Crystal record: Ba2AuInO4 (P4/mmm)

This crystal was modelled from Ba2CuInO4 (P4/mmm) by replacing Cu by Au.

How was it computed?
Structure relaxed by PBEsol in the program VASP. Also run on that structure: the hybrid HSE06 (VASP). Relaxed separately: the machine-learned potential MACE-MPA-0 and r2SCAN (GPAW).

Computing times, on virtual CPUs of a shared server
Method | k-points | One run
PBEsol (VASP) | 6×6×3 | not given
r2SCAN (GPAW) | 6×6×3 | 7.3 min on 8 CPUs
HSE06 (VASP) | 3×3×2 | not given
MACE-MPA-0 | n/a | under 1 s on 1 CPU
One run is the wall time to compute the 8-atom cell from scratch, at fixed geometry with those k-points, plus any analysis of its bands, orbitals and charges, which differs between methods.

The HSE06 k-mesh misses a band edge, which was reached by a step of 0.57 eV along the PBEsol bands.

Where are the atoms?
data_Ba2AuInO4
_symmetry_space_group_name_H-M 'P4/mmm'
_symmetry_Int_Tables_number 123
_cell_length_a 4.151
_cell_length_b 4.151
_cell_length_c 8.508
_cell_angle_alpha 90
_cell_angle_beta 90
_cell_angle_gamma 90
loop_
_atom_site_label
_atom_site_fract_x
_atom_site_fract_y
_atom_site_fract_z
O1 0 0.5 0
O2 0 0 0.2662
Au1 0 0 0.5
In1 0 0 0
Ba1 0.5 0.5 0.2255

Ba has 8 O at 2.83 to 2.96 Å; In has 6 O at 2.08 to 2.26 Å.

What is known of its stability?
At 0 K, PBEsol finds it unstable against strain.

What does the calculation predict?
Band gap (eV): PBEsol gives 1.48, HSE06 gives 3.02, r2SCAN gives 1.91
Formation energy (eV/atom): PBEsol gives −1.919, MACE-MPA-0 gives −1.968, r2SCAN gives −2.066
Volume per atom (Å³): PBEsol gives 18.32, MACE-MPA-0 gives 19.14, r2SCAN gives 18.60
Mean static permittivity: PBEsol gives 20.5
Harmonic-mean electron mass (m_e): PBEsol gives 0.278, r2SCAN gives 0.308
Mean electronic permittivity: PBEsol gives 4.88

In PBEsol the gap is indirect; the valence edge is mainly O p and In d; the conduction edge is mainly In s, Au d and O s.